Ta8Nb2Pd (C2/m)

The starting structure is a calculated one from the Alexandria database (agm006027257).

Method
The geometry is from r2SCAN (VASP, 450 eV cutoff) under symmetry constraints. Values from PBEsol (Quantum ESPRESSO) and the machine-learned potential SevenNet-0 follow a separate relaxation.

Computing times, on virtual CPUs of a shared AMD EPYC server
Method | k-points | One run
r2SCAN (VASP) | 10×5×10 | not given
r2SCAN (GPAW) | 10×5×10 | 53 min on 8 CPUs
PBEsol (Quantum ESPRESSO) | 10×5×10 | not given
SevenNet-0 | n/a | under 1 s on 1 CPU
One run is the wall time to compute the 11-atom cell from scratch, at fixed geometry with those k-points, plus any analysis of its bands, orbitals and charges, which differs between methods.

The density of states is a broadened average over interpolated bands, and can be 20% or more from the value at the Fermi level itself. The k-mesh alone can make changes of about 3% in the density of states, so its trend here is hardly resolved.

Structure
The crystal is monoclinic, C2/m (No. 12), with a = 16.655 Å, b = 3.317 Å, c = 7.317 Å, β = 105.2°. Its sites are Nb 4i (0.2729, 0, 0.365); Pd 2a (0, 0, 0); Ta 4i (0.0907, 0, 0.456), 4i (0.8172, 0, 0.092), 4i (0.6367, 0, 0.180), 4i (0.4554, 0, 0.274).

Properties
Formation energy (eV/atom): r2SCAN gives −0.073, PBEsol gives −0.077, SevenNet-0 gives −0.089
Volume per atom (Å³): r2SCAN gives 17.73, PBEsol gives 17.28, SevenNet-0 gives 18.00
Bulk modulus (GPa): SevenNet-0 gives 191
Density of states within 0.4 eV of E_F (states/eV per atom): r2SCAN gives 0.92, PBEsol gives 0.95

It has no band gap in r2SCAN, and the states at the Fermi level are mainly Ta d.

Stability
At 0 K, SevenNet-0 finds no imaginary vibration in a supercell of 44 atoms.